Ca2PbBr6 (P-3m1)

This crystal was derived from Ca2PbF6 (P-3m1; itself made from CaF2 by substitution) by replacing F by Br.

Quantum ESPRESSO relaxed the cell in PBE, with GBRV 1.5 ultrasoft PBE pseudopotentials, cutoffs of 45 Ry for the orbitals and 360 Ry for the density, and Gaussian smearing of 0.1 eV. That geometry also served for the hybrid HSE06 (VASP). A copy was also relaxed with the machine-learned potential SevenNet-0.

Computing times, on virtual CPUs of a shared server
Method | k-points | One run
PBE (Quantum ESPRESSO) | 6×6×2 | 3.3 min on 2 CPUs
LAK (VASP) | 6×6×2 | not given
HSE06 (VASP) | 4×4×1 | not given
SevenNet-0 | n/a | under 1 s on 1 CPU
One run is the wall time to compute the 9-atom cell from scratch, at fixed geometry with those k-points, plus any analysis of its bands, orbitals and charges, which differs between methods.

A machine-learned potential finds that this structure, once disturbed, distorts and gains at least 54 meV per atom. The HSE06 k-mesh misses a band edge, which was reached by a step of 0.15 eV along the PBE bands. Spin-orbit coupling is left out of the properties listed below, though the crystal holds Pb. The formation energy's elemental references include the Br2 molecule.

The crystal is trigonal (P-3m1). Its primitive cell in extended XYZ format, in Å:
9
Lattice="0 -4.4597 2.5748 0 4.4597 2.5748 -12.472 0 0" pbc="T T T"
Br -9.244 0 0
Br -11.34 -1.487 2.575
Br -5.212 -1.487 2.575
Br -7.26 1.487 2.575
Br -1.132 1.487 2.575
Br -3.228 0 0
Ca -8.25 -1.487 2.575
Ca -4.222 1.487 2.575
Pb 0 0 0

Property | Method and value
Band gap (eV) | PBE gives 3.10, HSE06 gives 4.07
Formation energy (eV/atom) | PBE gives −1.711, SevenNet-0 gives −1.746
Volume per atom (Å³) | PBE gives 31.83, SevenNet-0 gives 31.89
Bulk modulus (GPa) | SevenNet-0 gives 32
Harmonic-mean electron mass (m_e) | PBE gives 0.728

In PBE the gap is indirect; the valence edge is mainly Br p; the conduction edge is mainly Pb p.

At 0 K, local-orbital PBE in the program CP2K finds no imaginary vibration at the zone centre.